Relaxed structures: LiPF6

In LiPF6, every P atom was replaced by As or Ta. Each began in the structure of LiPF6, and the atoms and the lattice relaxed within its symmetry.

LiPF6 (R-3), relaxed in PBE (ABINIT):
{"group": "R-3", "cell": {"a": 5.123, "c": 12.857}, "sites": [["F", "18f", 0.0425, 0.4522, 0.7402], ["Li", "3b", 0, 0, 0.5], ["P", "3a", 0, 0, 0]]}

LiTaF6 (R-3), relaxed in PBEsol (VASP):
{"group": "R-3", "cell": {"a": 5.473, "c": 13.6}, "sites": [["F", "18f", 0.009, 0.5535, 0.7478], ["Li", "3b", 0, 0, 0.5], ["Ta", "3a", 0, 0, 0]]}

LiAsF6 (R-3), held on the lattice of LiPF6, relaxed in PBEsol (VASP):
{"group": "R-3", "cell": {"a": 4.916, "c": 12.668}, "sites": [["As", "3a", 0, 0, 0], ["F", "18f", 0.0277, 0.3893, 0.7461], ["Li", "3b", 0, 0, 0.5]]}

LiAsF6 (R-3), held on the lattice of LiPF6, relaxed in PBE (ABINIT):
{"group": "R-3", "cell": {"a": 5.121, "c": 12.86}, "sites": [["As", "3a", 0, 0, 0], ["F", "18f", 0.0311, 0.6211, 0.7453], ["Li", "3b", 0, 0, 0.5]]}
